Relaxed structures: CuGaTe2

Films of CuGaTe2 with (110) faces were cut to different thicknesses. Each has the bulk's composition, and bare surfaces. The in-plane lattice was held at the bulk's, and all atoms relaxed.

The (110) surface of CuGaTe2 (I-42d), 4.2 Å film, relaxed in r2SCAN (VASP):
8
Lattice="7.3698 0.0083 0 -2.4404 6.954 0 0 0 15.2419" pbc="T T F"
Te 3.989 2.559 6.186
Te -1.126 5.884 6.52
Ga 3.435 0.307 7.195
Cu 6.014 3.438 7.388
Cu 2.329 3.434 7.854
Ga 7.12 0.311 8.047
Te 2.558 5.888 8.722
Te 0.304 2.555 9.056

The (110) surface of CuGaTe2 (I-42d), 6.4 Å film, relaxed in r2SCAN (VASP):
12
Lattice="7.3698 0.0083 0 -2.4404 6.954 0 0 0 17.3589" pbc="T T F"
Te 3.767 2.586 6.249
Te -1.237 6.059 6.493
Ga 3.426 0.277 7.24
Cu 5.811 3.627 7.282
Te 0.313 2.606 8.649
Cu 3.1 3.032 8.679
Te 2.576 5.801 8.71
Ga -2.421 6.94 8.679
Cu 3.439 0.277 10.077
Ga 5.806 3.639 10.119
Te -1.196 6.116 10.866
Te 3.741 2.55 11.11

The (110) surface of CuGaTe2 (I-42d), 8.5 Å film, relaxed in r2SCAN (VASP):
16
Lattice="7.3698 0.0083 0 -2.4404 6.954 0 0 0 19.4759" pbc="T T F"
Te 3.723 2.643 6.227
Te -1.2 6.067 6.439
Ga 3.478 0.297 7.121
Cu 5.833 3.642 7.102
Cu 2.656 3.275 8.493
Te 0.142 2.594 8.647
Ga -2.367 6.899 8.649
Te 2.548 5.904 8.773
Te 3.769 2.427 10.703
Ga -1.147 3.422 10.827
Te -1.078 6.071 10.829
Cu 1.436 6.752 10.983
Cu 7.053 0.165 12.374
Ga 2.258 3.774 12.355
Te 0.02 2.59 13.037
Te 2.503 6.12 13.249
